Relaxed structures: Ba3SrTa2O9

The amount of Cs in Ba3SrTa2O9 was varied, by putting it in place of one Ba atom (12-fold site) in cells of 45 and 30 atoms. In each cell the atoms and the lattice relaxed.

Ba3SrTa2O9 (P-3m1), relaxed in SOGGA (VASP):
{"group": "P-3m1", "cell": {"a": 5.895, "c": 7.649}, "sites": [["Ba", "1a", 0, 0, 0], ["Ba", "2d", "1/3", "2/3", 0.2964], ["O", "3e", 0, 0.5, 0], ["O", "6i", 0.1751, 0.3502, 0.7042], ["Sr", "1b", 0, 0, 0.5], ["Ta", "2d", "1/3", "2/3", 0.8351]]}

Ba3SrTa2O9 (P-3m1), relaxed in r2SCAN+D3(BJ) (our DFT code):
{"group": "P-3m1", "cell": {"a": 5.948, "c": 7.524}, "sites": [["Ba", "1a", 0, 0, 0], ["Ba", "2d", "1/3", "2/3", 0.3152], ["O", "3e", 0, 0.5, 0], ["O", "6i", 0.1783, 0.3565, 0.6989], ["Sr", "1b", 0, 0, 0.5], ["Ta", "2d", "1/3", "2/3", 0.8359]]}

Ba3SrTa2O9 (P-3m1), relaxed in r2SCANh (our DFT code):
{"group": "P-3m1", "cell": {"a": 5.95, "c": 7.554}, "sites": [["Ba", "1a", 0, 0, 0], ["Ba", "2d", "1/3", "2/3", 0.3116], ["O", "3e", 0, 0.5, 0], ["O", "6i", 0.1783, 0.3566, 0.7001], ["Sr", "1b", 0, 0, 0.5], ["Ta", "2d", "1/3", "2/3", 0.8355]]}

Cs substituting for Ba (12-fold site) in Ba3SrTa2O9 (P-3m1), 11.1% Cs, spin-polarized, relaxed in r2SCAN (our DFT code):
{"group": "R-3", "cell": {"a": 10.434, "c": 22.236}, "sites": [["Ba", "6c", 0, 0, 0.3333], ["Ba", "18f", 0.0016, 0.3392, 0.8922], ["Cs", "3a", 0, 0, 0], ["O", "9e", 0, 0.5, 0], ["O", "18f", 0.0037, 0.8199, 0.5643], ["O", "18f", 0.0046, 0.5063, 0.3327], ["O", "18f", 0.0222, 0.8389, 0.2365], ["O", "18f", 0.0242, 0.8181, 0.891], ["Sr", "3b", 0, 0, 0.5], ["Sr", "6c", 0, 0, 0.1652], ["Ta", "18f", 0.0001, 0.667, 0.2784]]}

Cs substituting for Ba (12-fold site) in Ba3SrTa2O9 (P-3m1), 11.1% Cs, spin-polarized, relaxed in PBEsol (our DFT code):
{"group": "R-3", "cell": {"a": 10.365, "c": 22.088}, "sites": [["Ba", "6c", 0, 0, 0.3333], ["Ba", "18f", 0.0001, 0.3399, 0.892], ["Cs", "3a", 0, 0, 0], ["O", "9e", 0, 0.5, 0], ["O", "18f", 0.0038, 0.5059, 0.3328], ["O", "18f", 0.0103, 0.8227, 0.5637], ["O", "18f", 0.0293, 0.8444, 0.2369], ["O", "18f", 0.0332, 0.822, 0.8898], ["Sr", "3b", 0, 0, 0.5], ["Sr", "6c", 0, 0, 0.165], ["Ta", "18f", 0.0006, 0.3352, 0.3883]]}

Cs substituting for Ba (12-fold site) in Ba3SrTa2O9 (P-3m1), 11.1% Cs, spin-polarized, relaxed in SOGGA (VASP):
{"group": "R-3", "cell": {"a": 10.353, "c": 22.059}, "sites": [["Ba", "6c", 0, 0, 0.3334], ["Ba", "18f", 0.0003, 0.6602, 0.1083], ["Cs", "3a", 0, 0, 0], ["O", "9e", 0, 0.5, 0], ["O", "18f", 0.0037, 0.5055, 0.3327], ["O", "18f", 0.0106, 0.8226, 0.5636], ["O", "18f", 0.03, 0.8455, 0.2372], ["O", "18f", 0.0349, 0.8225, 0.8896], ["Sr", "3b", 0, 0, 0.5], ["Sr", "6c", 0, 0, 0.1648], ["Ta", "18f", 0.001, 0.3358, 0.388]]}

Cs substituting for Ba (12-fold site) in Ba3SrTa2O9 (P-3m1), 11.1% Cs, spin-polarized, relaxed in r2SCAN+D3(BJ) (our DFT code):
{"group": "R-3", "cell": {"a": 10.403, "c": 22.143}, "sites": [["Ba", "6c", 0, 0, 0.3334], ["Ba", "18f", 0.0005, 0.3384, 0.8915], ["Cs", "3a", 0, 0, 0], ["O", "9e", 0, 0.5, 0], ["O", "18f", 0.0045, 0.5057, 0.3327], ["O", "18f", 0.0052, 0.8206, 0.5641], ["O", "18f", 0.0237, 0.8399, 0.2363], ["O", "18f", 0.0258, 0.8188, 0.8906], ["Sr", "3b", 0, 0, 0.5], ["Sr", "6c", 0, 0, 0.1651], ["Ta", "18f", 0.0003, 0.3328, 0.7215]]}

Cs substituting for Ba (12-fold site) in Ba3SrTa2O9 (P-3m1), 11.1% Cs, spin-polarized, relaxed in r2SCANh (our DFT code):
{"group": "R-3", "cell": {"a": 10.414, "c": 22.188}, "sites": [["Ba", "6c", 0, 0, 0.3333], ["Ba", "18f", 0.0011, 0.3388, 0.892], ["Cs", "3a", 0, 0, 0], ["O", "9e", 0, 0.5, 0], ["O", "18f", 0.0039, 0.8197, 0.5642], ["O", "18f", 0.0044, 0.5062, 0.3326], ["O", "18f", 0.0226, 0.8393, 0.2368], ["O", "18f", 0.0247, 0.8181, 0.8909], ["Sr", "3b", 0, 0, 0.5], ["Sr", "6c", 0, 0, 0.1653], ["Ta", "18f", 0.0001, 0.3336, 0.3883]]}

Cs substituting for Ba (12-fold site) in Ba3SrTa2O9 (P-3m1), 11.1% Cs, spin-polarized, relaxed in HSE06 (our DFT code):
{"group": "R-3", "cell": {"a": 10.419, "c": 22.256}, "sites": [["Ba", "6c", 0, 0, 0.3331], ["Ba", "18f", 0.0025, 0.3405, 0.8934], ["Cs", "3a", 0, 0, 0], ["O", "9e", 0, 0.5, 0], ["O", "18f", 0.0036, 0.8194, 0.5642], ["O", "18f", 0.0042, 0.5067, 0.3325], ["O", "18f", 0.0231, 0.8403, 0.2376], ["O", "18f", 0.0262, 0.8189, 0.891], ["Sr", "3b", 0, 0, 0.5], ["Sr", "6c", 0, 0, 0.1655], ["Ta", "18f", 0, 0.3331, 0.0553]]}

Cs substituting for Ba (12-fold site) in Ba3SrTa2O9 (P-3m1), 16.7% Cs, spin-polarized, relaxed in r2SCAN (our DFT code):
{"group": "P-3m1", "cell": {"a": 6.044, "c": 14.808}, "sites": [["Ba", "1b", 0, 0, 0.5], ["Ba", "2d", "1/3", "2/3", 0.161], ["Ba", "2d", "1/3", "2/3", 0.6647], ["Cs", "1a", 0, 0, 0], ["O", "3e", 0, 0.5, 0], ["O", "3f", 0, 0.5, 0.5], ["O", "6i", 0.1804, 0.3609, 0.3478], ["O", "6i", 0.1862, 0.3725, 0.8424], ["Sr", "2c", 0, 0, 0.2484], ["Ta", "2d", "1/3", "2/3", 0.4181], ["Ta", "2d", "1/3", "2/3", 0.919]]}

Cs substituting for Ba (12-fold site) in Ba3SrTa2O9 (P-3m1), 16.7% Cs, spin-polarized, relaxed in PBEsol (our DFT code):
{"group": "P-3m1", "cell": {"a": 6.006, "c": 14.732}, "sites": [["Ba", "1b", 0, 0, 0.5], ["Ba", "2d", "1/3", "2/3", 0.1598], ["Ba", "2d", "1/3", "2/3", 0.666], ["Cs", "1a", 0, 0, 0], ["O", "3e", 0, 0.5, 0], ["O", "3f", 0, 0.5, 0.5], ["O", "6i", 0.1793, 0.3585, 0.3479], ["O", "6i", 0.1856, 0.3713, 0.8418], ["Sr", "2c", 0, 0, 0.2484], ["Ta", "2d", "1/3", "2/3", 0.4184], ["Ta", "2d", "1/3", "2/3", 0.9194]]}

Cs substituting for Ba (12-fold site) in Ba3SrTa2O9 (P-3m1), 16.7% Cs, spin-polarized, relaxed in SOGGA (VASP):
{"group": "P-3m1", "cell": {"a": 5.999, "c": 14.719}, "sites": [["Ba", "1b", 0, 0, 0.5], ["Ba", "2d", "1/3", "2/3", 0.1608], ["Ba", "2d", "1/3", "2/3", 0.666], ["Cs", "1a", 0, 0, 0], ["O", "3e", 0, 0.5, 0], ["O", "3f", 0, 0.5, 0.5], ["O", "6i", 0.1792, 0.3583, 0.3478], ["O", "6i", 0.1857, 0.3713, 0.8418], ["Sr", "2c", 0, 0, 0.2485], ["Ta", "2d", "1/3", "2/3", 0.4189], ["Ta", "2d", "1/3", "2/3", 0.92]]}

Cs substituting for Ba (12-fold site) in Ba3SrTa2O9 (P-3m1), 16.7% Cs, spin-polarized, relaxed in r2SCAN+D3(BJ) (our DFT code):
{"group": "P-3m1", "cell": {"a": 6.026, "c": 14.742}, "sites": [["Ba", "1b", 0, 0, 0.5], ["Ba", "2d", "1/3", "2/3", 0.1629], ["Ba", "2d", "1/3", "2/3", 0.6656], ["Cs", "1a", 0, 0, 0], ["O", "3e", 0, 0.5, 0], ["O", "3f", 0, 0.5, 0.5], ["O", "6i", 0.1804, 0.3608, 0.3473], ["O", "6i", 0.1863, 0.3727, 0.8421], ["Sr", "2c", 0, 0, 0.2484], ["Ta", "2d", "1/3", "2/3", 0.4183], ["Ta", "2d", "1/3", "2/3", 0.9197]]}

Cs substituting for Ba (12-fold site) in Ba3SrTa2O9 (P-3m1), 16.7% Cs, spin-polarized, relaxed in HSE06 (our DFT code):
{"group": "P-3m1", "cell": {"a": 6.04, "c": 14.904}, "sites": [["Ba", "1b", 0, 0, 0.5], ["Ba", "2d", "1/3", "2/3", 0.1584], ["Ba", "2d", "1/3", "2/3", 0.6571], ["Cs", "1a", 0, 0, 0], ["O", "3e", 0, 0.5, 0], ["O", "3f", 0, 0.5, 0.5], ["O", "6i", 0.1803, 0.3605, 0.3485], ["O", "6i", 0.184, 0.368, 0.8439], ["Sr", "2c", 0, 0, 0.25], ["Ta", "2d", "1/3", "2/3", 0.4172], ["Ta", "2d", "1/3", "2/3", 0.9138]]}
